Relaxed structures: Li2VO2

In Li2VO2, every V atom was replaced by Nb or Ta. Each began in the structure of Li2VO2, and the atoms and the lattice relaxed within its symmetry.

Li2TaO2 (C2/m), unstable to distortion according to a learned potential, relaxed in PBEsol (VASP):
{"group": "C2/m", "cell": {"a": 5.078, "b": 2.92, "c": 6.042, "beta": 90.06}, "sites": [["Li", "4i", 0.1666, 0.5, 0.1354], ["O", "4i", 0.1661, 0.5, 0.7594], ["Ta", "2c", 0, 0, 0.5]]}

Li2TaO2 (C2/m), held on the lattice of Li2VO2, relaxed in PBEsol (VASP):
{"group": "C2/m", "cell": {"a": 5.15, "b": 3.12, "c": 5.258, "beta": 90.58}, "sites": [["Li", "4i", 0.1716, 0.5, 0.127], ["O", "4i", 0.1657, 0.5, 0.7743], ["Ta", "2c", 0, 0, 0.5]]}
